Relaxed structures: Ti6AlSiC4

In Ti6AlSiC4, every Ti atom was replaced by Zr, Nb or Hf. Each began in the structure of Ti6AlSiC4, and the atoms and the lattice relaxed within its symmetry.

Ti6AlSiC4 (P-6m2), relaxed in revPBE (GPAW):
{"group": "P-6m2", "cell": {"a": 3.091, "c": 18.281}, "sites": [["Al", "1a", 0, 0, 0], ["C", "2h", "1/3", "2/3", 0.1851], ["C", "2i", "2/3", "1/3", 0.3268], ["Si", "1b", 0, 0, 0.5], ["Ti", "2g", 0, 0, 0.2566], ["Ti", "2h", "1/3", "2/3", 0.3875], ["Ti", "2i", "2/3", "1/3", 0.1258]]}

Ti6AlSiC4 (P-6m2), relaxed in WC (SIESTA):
{"group": "P-6m2", "cell": {"a": 3.058, "c": 18.094}, "sites": [["Al", "1a", 0, 0, 0], ["C", "2h", "1/3", "2/3", 0.1853], ["C", "2i", "2/3", "1/3", 0.3266], ["Si", "1b", 0, 0, 0.5], ["Ti", "2g", 0, 0, 0.2567], ["Ti", "2h", "1/3", "2/3", 0.3875], ["Ti", "2i", "2/3", "1/3", 0.1259]]}

Zr6AlSiC4 (P-6m2), relaxed in revPBE (GPAW):
{"group": "P-6m2", "cell": {"a": 3.346, "c": 19.463}, "sites": [["Al", "1a", 0, 0, 0], ["C", "2h", "1/3", "2/3", 0.1838], ["C", "2i", "2/3", "1/3", 0.3286], ["Si", "1b", 0, 0, 0.5], ["Zr", "2g", 0, 0, 0.2566], ["Zr", "2h", "1/3", "2/3", 0.3908], ["Zr", "2i", "2/3", "1/3", 0.1226]]}

Zr6AlSiC4 (P-6m2), relaxed in WC (SIESTA):
{"group": "P-6m2", "cell": {"a": 3.32, "c": 19.286}, "sites": [["Al", "1a", 0, 0, 0], ["C", "2h", "1/3", "2/3", 0.1837], ["C", "2i", "2/3", "1/3", 0.3285], ["Si", "1b", 0, 0, 0.5], ["Zr", "2g", 0, 0, 0.2566], ["Zr", "2h", "1/3", "2/3", 0.391], ["Zr", "2i", "2/3", "1/3", 0.1222]]}

Nb6AlSiC4 (P-6m2), relaxed in revPBE (GPAW):
{"group": "P-6m2", "cell": {"a": 3.142, "c": 18.772}, "sites": [["Al", "1a", 0, 0, 0], ["C", "2h", "1/3", "2/3", 0.1854], ["C", "2i", "2/3", "1/3", 0.3263], ["Nb", "2g", 0, 0, 0.2554], ["Nb", "2h", "1/3", "2/3", 0.3929], ["Nb", "2i", "2/3", "1/3", 0.1206], ["Si", "1b", 0, 0, 0.5]]}

Nb6AlSiC4 (P-6m2), relaxed in WC (SIESTA):
{"group": "P-6m2", "cell": {"a": 3.118, "c": 18.66}, "sites": [["Al", "1a", 0, 0, 0], ["C", "2h", "1/3", "2/3", 0.1853], ["C", "2i", "2/3", "1/3", 0.3262], ["Nb", "2g", 0, 0, 0.2552], ["Nb", "2h", "1/3", "2/3", 0.3933], ["Nb", "2i", "2/3", "1/3", 0.1201], ["Si", "1b", 0, 0, 0.5]]}

Hf6AlSiC4 (P-6m2), relaxed in revPBE (GPAW):
{"group": "P-6m2", "cell": {"a": 3.316, "c": 19.251}, "sites": [["Al", "1a", 0, 0, 0], ["C", "2h", "1/3", "2/3", 0.1841], ["C", "2i", "2/3", "1/3", 0.3284], ["Hf", "2g", 0, 0, 0.2565], ["Hf", "2h", "1/3", "2/3", 0.391], ["Hf", "2i", "2/3", "1/3", 0.1221], ["Si", "1b", 0, 0, 0.5]]}

Hf6AlSiC4 (P-6m2), relaxed in WC (SIESTA):
{"group": "P-6m2", "cell": {"a": 3.272, "c": 19.012}, "sites": [["Al", "1a", 0, 0, 0], ["C", "2h", "1/3", "2/3", 0.184], ["C", "2i", "2/3", "1/3", 0.3283], ["Hf", "2g", 0, 0, 0.2565], ["Hf", "2h", "1/3", "2/3", 0.3909], ["Hf", "2i", "2/3", "1/3", 0.1221], ["Si", "1b", 0, 0, 0.5]]}

Hf6AlSiC4 (P-6m2), held on the lattice of Ti6AlSiC4, relaxed in revPBE (GPAW):
{"group": "P-6m2", "cell": {"a": 3.091, "c": 18.28}, "sites": [["Al", "1a", 0, 0, 0], ["C", "2h", "1/3", "2/3", 0.1808], ["C", "2i", "2/3", "1/3", 0.3271], ["Hf", "2g", 0, 0, 0.2542], ["Hf", "2h", "1/3", "2/3", 0.3934], ["Hf", "2i", "2/3", "1/3", 0.115], ["Si", "1b", 0, 0, 0.5]]}

Hf6AlSiC4 (P-6m2), held on the lattice of Ti6AlSiC4, relaxed in WC (SIESTA):
{"group": "P-6m2", "cell": {"a": 3.058, "c": 18.094}, "sites": [["Al", "1a", 0, 0, 0], ["C", "2h", "1/3", "2/3", 0.1806], ["C", "2i", "2/3", "1/3", 0.3271], ["Hf", "2g", 0, 0, 0.2542], ["Hf", "2h", "1/3", "2/3", 0.3933], ["Hf", "2i", "2/3", "1/3", 0.1151], ["Si", "1b", 0, 0, 0.5]]}
